Relaxed structures: BaCaZn2Sn2

Films of BaCaZn2Sn2 with (11-20) faces were cut to different thicknesses. Each has the bulk's composition, and bare surfaces. The in-plane lattice was held at the bulk's, and all atoms relaxed.

The (11-20) surface of BaCaZn2Sn2 (P-3m1), 4.7 Å film, relaxed in PBEsol:
12
Lattice="8.3747 0 0 0 8.0786 0 0 0 15.3321" pbc="T T F"
Ca 4.187 4.039 5.977
Sn 2.423 1.453 6.43
Sn 5.952 6.626 6.43
Zn 5.164 1.085 6.733
Zn 3.211 6.993 6.733
Ba 0 4.039 7.005
Ba 0 0 8.327
Zn 3.211 2.954 8.599
Zn 5.164 5.124 8.599
Sn 5.952 2.586 8.902
Sn 2.423 5.492 8.902
Ca 4.187 0 9.355

The (11-20) surface of BaCaZn2Sn2 (P-3m1), 7.0 Å film, relaxed in PBEsol:
18
Lattice="8.3747 0 0 0 8.0786 0 0 0 17.6642" pbc="T T F"
Sn 2.536 1.419 6.309
Sn 5.838 6.66 6.309
Ba 0 4.039 6.381
Zn 5.351 1.21 6.527
Zn 3.024 6.868 6.527
Ca 4.187 4.039 6.687
Ba 0 0 8.832
Ca 4.187 0 8.832
Zn 2.361 2.572 8.832
Sn 6.27 2.727 8.832
Sn 2.105 5.351 8.832
Zn 6.013 5.507 8.832
Ca 4.187 4.039 10.977
Zn 5.351 1.21 11.137
Zn 3.024 6.868 11.137
Ba 0 4.039 11.283
Sn 2.536 1.419 11.355
Sn 5.838 6.66 11.355

The (11-20) surface of BaCaZn2Sn2 (P-3m1), 9.3 Å film, relaxed in PBEsol:
24
Lattice="8.3747 0 0 0 8.0786 0 0 0 19.9962" pbc="T T F"
Ba 0 4.039 6.332
Sn 2.535 1.417 6.406
Sn 5.84 6.662 6.406
Zn 5.246 1.144 6.757
Zn 3.129 6.934 6.757
Ca 4.187 4.039 6.869
Ba 0 0 8.455
Zn 2.111 2.64 8.827
Sn 6.371 2.699 8.776
Sn 2.004 5.38 8.776
Zn 6.264 5.438 8.827
Ca 4.187 0 9.271
Ca 4.187 4.039 10.726
Sn 2.004 1.34 11.22
Zn 6.264 1.399 11.169
Zn 2.111 6.68 11.169
Sn 6.371 6.738 11.22
Ba 0 4.039 11.541
Ca 4.187 0 13.127
Zn 3.129 2.895 13.239
Zn 5.246 5.184 13.239
Sn 5.84 2.623 13.59
Sn 2.535 5.456 13.59
Ba 0 0 13.664
